Relaxed structures: CaH2O2

Biaxial strain was applied to CaH2O2 in the (0001) plane. Positive strain is tensile. The atoms and the rest of the lattice relaxed, so that the only stress is the imposed one.

CaH2O2 (P-3m1), relaxed in r2SCAN+D4 (VASP):
{"group": "P-3m1", "cell": {"a": 3.578, "c": 4.769}, "sites": [["Ca", "1a", 0, 0, 0], ["H", "2d", "1/3", "2/3", 0.4435], ["O", "2d", "1/3", "2/3", 0.241]]}

CaH2O2 (P-3m1), +1.5% biaxial strain in the (0001) plane, relaxed in PBE+D3(BJ) (VASP):
{"group": "P-3m1", "cell": {"a": 3.642, "c": 4.717}, "sites": [["Ca", "1a", 0, 0, 0], ["H", "2d", "1/3", "2/3", 0.4455], ["O", "2d", "1/3", "2/3", 0.2391]]}

CaH2O2 (P-3m1), +1.5% biaxial strain in the (0001) plane, relaxed in r2SCAN+D4 (VASP):
{"group": "P-3m1", "cell": {"a": 3.632, "c": 4.727}, "sites": [["Ca", "1a", 0, 0, 0], ["H", "2d", "1/3", "2/3", 0.4431], ["O", "2d", "1/3", "2/3", 0.2387]]}

CaH2O2 (P-3m1), +3% biaxial strain in the (0001) plane, relaxed in PBE+D3(BJ) (VASP):
{"group": "P-3m1", "cell": {"a": 3.696, "c": 4.678}, "sites": [["Ca", "1a", 0, 0, 0], ["H", "2d", "1/3", "2/3", 0.4451], ["O", "2d", "1/3", "2/3", 0.2369]]}

CaH2O2 (P-3m1), +3% biaxial strain in the (0001) plane, relaxed in r2SCAN+D4 (VASP):
{"group": "P-3m1", "cell": {"a": 3.685, "c": 4.688}, "sites": [["Ca", "1a", 0, 0, 0], ["H", "2d", "1/3", "2/3", 0.4427], ["O", "2d", "1/3", "2/3", 0.2365]]}

CaH2O2 (P-3m1), +4.5% biaxial strain in the (0001) plane, relaxed in PBE+D3(BJ) (VASP) (doubtful):
{"group": "P-3m1", "cell": {"a": 3.749, "c": 4.64}, "sites": [["Ca", "1a", 0, 0, 0], ["H", "2d", "1/3", "2/3", 0.4447], ["O", "2d", "1/3", "2/3", 0.2347]]}

CaH2O2 (P-3m1), +4.5% biaxial strain in the (0001) plane, relaxed in r2SCAN+D4 (VASP):
{"group": "P-3m1", "cell": {"a": 3.739, "c": 4.648}, "sites": [["Ca", "1a", 0, 0, 0], ["H", "2d", "1/3", "2/3", 0.4423], ["O", "2d", "1/3", "2/3", 0.2343]]}

CaH2O2 (P-3m1), +4.5% biaxial strain in the (0001) plane, other dimensions held, relaxed in PBE+D3(BJ) (VASP):
{"group": "P-3m1", "cell": {"a": 3.749, "c": 4.756}, "sites": [["Ca", "1a", 0, 0, 0], ["H", "2d", "1/3", "2/3", 0.4356], ["O", "2d", "1/3", "2/3", 0.2308]]}

CaH2O2 (P-3m1), +4.5% biaxial strain in the (0001) plane, other dimensions held, relaxed in r2SCAN+D4 (VASP):
{"group": "P-3m1", "cell": {"a": 3.739, "c": 4.769}, "sites": [["Ca", "1a", 0, 0, 0], ["H", "2d", "1/3", "2/3", 0.4329], ["O", "2d", "1/3", "2/3", 0.2302]]}
